Relaxed structures: InGaAl2P4

In InGaAl2P4, one P atom in 16 (next to 3 Al and 1 Ga) was replaced by Si or Se. All runs used one cell of 32 atoms, in which the atoms and the lattice relaxed.

InGaAl2P4 (R3m), relaxed in r2SCAN (VASP):
{"group": "R3m", "cell": {"a": 3.937, "c": 38.712}, "sites": [["Al", "3a", 0, 0, 0.5], ["Al", "3a", 0, 0, 0.7526], ["Ga", "3a", 0, 0, 0.2474], ["In", "3a", 0, 0, 0.9995], ["P", "3a", 0, 0, 0.1862], ["P", "3a", 0, 0, 0.4388], ["P", "3a", 0, 0, 0.6919], ["P", "3a", 0, 0, 0.9337]]}

Si substituting for P (next to 3 Al and 1 Ga) in InGaAl2P4 (R3m), 1 in 16, spin-polarized, relaxed in r2SCAN (VASP):
{"group": "R3m", "cell": {"a": 7.88, "c": 38.985}, "sites": [["Al", "3a", 0, 0, 0.5], ["Al", "3a", 0, 0, 0.7519], ["Al", "9b", 0.0051, 0.5026, 0.4992], ["Al", "9b", 0.1667, 0.3334, 0.086], ["Ga", "3a", 0, 0, 0.2473], ["Ga", "9b", 0.0008, 0.5004, 0.2476], ["In", "3a", 0, 0, 0.9992], ["In", "9b", 0.167, 0.3339, 0.3326], ["P", "3a", 0, 0, 0.4389], ["P", "3a", 0, 0, 0.692], ["P", "3a", 0, 0, 0.9338], ["P", "9b", 0.0007, 0.5003, 0.1865], ["P", "9b", 0.0021, 0.5011, 0.4383], ["P", "9b", 0.1668, 0.3335, 0.0254], ["P", "9b", 0.167, 0.334, 0.2677], ["Si", "3a", 0, 0, 0.1869]]}

Si substituting for P (next to 3 Al and 1 Ga) in InGaAl2P4 (R3m), 1 in 16, spin-polarized, relaxed in PBEsol (VASP):
{"group": "R3m", "cell": {"a": 7.861, "c": 38.905}, "sites": [["Al", "3a", 0, 0, 0.5002], ["Al", "3a", 0, 0, 0.7519], ["Al", "9b", 0, 0.5, 0.7528], ["Al", "9b", 0.0044, 0.5022, 0.4994], ["Ga", "3a", 0, 0, 0.2472], ["Ga", "9b", 0.0008, 0.5004, 0.2476], ["In", "3a", 0, 0, 0.999], ["In", "9b", 0.1669, 0.3339, 0.3324], ["P", "3a", 0, 0, 0.439], ["P", "3a", 0, 0, 0.6918], ["P", "3a", 0, 0, 0.9338], ["P", "9b", 0.0003, 0.5001, 0.1867], ["P", "9b", 0.0023, 0.5012, 0.4383], ["P", "9b", 0.1668, 0.3336, 0.0253], ["P", "9b", 0.1668, 0.3336, 0.2676], ["Si", "3a", 0, 0, 0.1868]]}

Se substituting for P (next to 3 Al and 1 Ga) in InGaAl2P4 (R3m), 1 in 16, relaxed in r2SCAN (VASP):
{"group": "R3m", "cell": {"a": 7.926, "c": 38.544}, "sites": [["Al", "3a", 0, 0, 0.2475], ["Al", "3a", 0, 0, 0.5003], ["Al", "9b", 0.0015, 0.5007, 0.2472], ["Al", "9b", 0.1756, 0.3512, 0.8343], ["Ga", "3a", 0, 0, 0.7477], ["Ga", "9b", 0.0028, 0.5014, 0.7521], ["In", "3a", 0, 0, 0.0003], ["In", "9b", 0.0001, 0.5, 0.0004], ["P", "3a", 0, 0, 0.0664], ["P", "3a", 0, 0, 0.3084], ["P", "3a", 0, 0, 0.5615], ["P", "9b", 0.0001, 0.5, 0.5618], ["P", "9b", 0.0001, 0.5001, 0.3082], ["P", "9b", 0.0024, 0.5012, 0.0667], ["P", "9b", 0.1677, 0.3354, 0.1471], ["Se", "3a", 0, 0, 0.8143]]}

Se substituting for P (next to 3 Al and 1 Ga) in InGaAl2P4 (R3m), 1 in 16, relaxed in PBEsol (VASP):
{"group": "R3m", "cell": {"a": 7.912, "c": 38.461}, "sites": [["Al", "3a", 0, 0, 0.4996], ["Al", "3a", 0, 0, 0.7525], ["Al", "9b", 0.0177, 0.5089, 0.499], ["Al", "9b", 0.1675, 0.3349, 0.086], ["Ga", "3a", 0, 0, 0.2525], ["Ga", "9b", 0.168, 0.3359, 0.5814], ["In", "3a", 0, 0, 0.9996], ["In", "9b", 0.1668, 0.3336, 0.3329], ["P", "3a", 0, 0, 0.4384], ["P", "3a", 0, 0, 0.6915], ["P", "3a", 0, 0, 0.9337], ["P", "9b", 0.0025, 0.5013, 0.1864], ["P", "9b", 0.1667, 0.3335, 0.0249], ["P", "9b", 0.1668, 0.3336, 0.7714], ["P", "9b", 0.1682, 0.3365, 0.2668], ["Se", "3a", 0, 0, 0.1859]]}
